Crystal record: Al2In2Sb3N (Cmm2)

This crystal was modelled from InSb (F-43m) by replacing 25% of the Sb by P in an ordered pattern, then replacing P by N, then replacing 50% of the In by Al in an ordered pattern.

Method
The geometry is from PBE (Quantum ESPRESSO, 50 Ry cutoff) under symmetry constraints. Values from the machine-learned potential MACE-MPA-0 and LDA (VASP) follow a separate relaxation.

Computing times, on virtual CPUs of a shared server
Method | k-points | One run
PBE (Quantum ESPRESSO) | 6×6×6 | 97 s on 8 CPUs
LDA (VASP) | 6×6×6 | not given
MS2 (VASP) | 6×6×6 | not given
MACE-MPA-0 | n/a | under 1 s on 1 CPU
One run is the wall time to compute the 8-atom cell from scratch, at fixed geometry with those k-points, plus any analysis of its bands, orbitals and charges, which differs between methods.

The density of states is a broadened average over interpolated bands, and can be 20% or more from the value at the Fermi level itself. The orbitals' densities at the program's own Fermi level add up to more than the PBE density of states. Two such values in three are over 10% too low, and some by half.

Structure
The crystal is orthorhombic (Cmm2). Its primitive cell in extended XYZ format, in Å:
8
Lattice="5.7917 0 0 0 6.0548 0.0597 0 0.0597 6.0548" pbc="T T T"
Al 5.47 5.718 5.718
Al 5.47 3.453 3.453
In 3.127 5.988 3.183
In 3.127 3.183 5.988
N 4.415 4.586 4.586
Sb 1.252 4.556 1.558
Sb 1.252 1.558 4.556
Sb 4.844 1.529 1.529

Stability
At 0 K, MACE-MPA-0 finds no imaginary vibration in a supercell of 64 atoms.

Properties
Property | PBE | MACE-MPA-0 | LDA
Formation energy (eV/atom) | −0.028 | −0.106 | −0.088
Volume per atom (Å³) | 26.54 | 26.36 | 24.86
Bulk modulus (GPa) | n/a | 54 | n/a
Density of states within 0.4 eV of E_F (states/eV per atom) | 0.27 | n/a | 0.24

It has no band gap in PBE.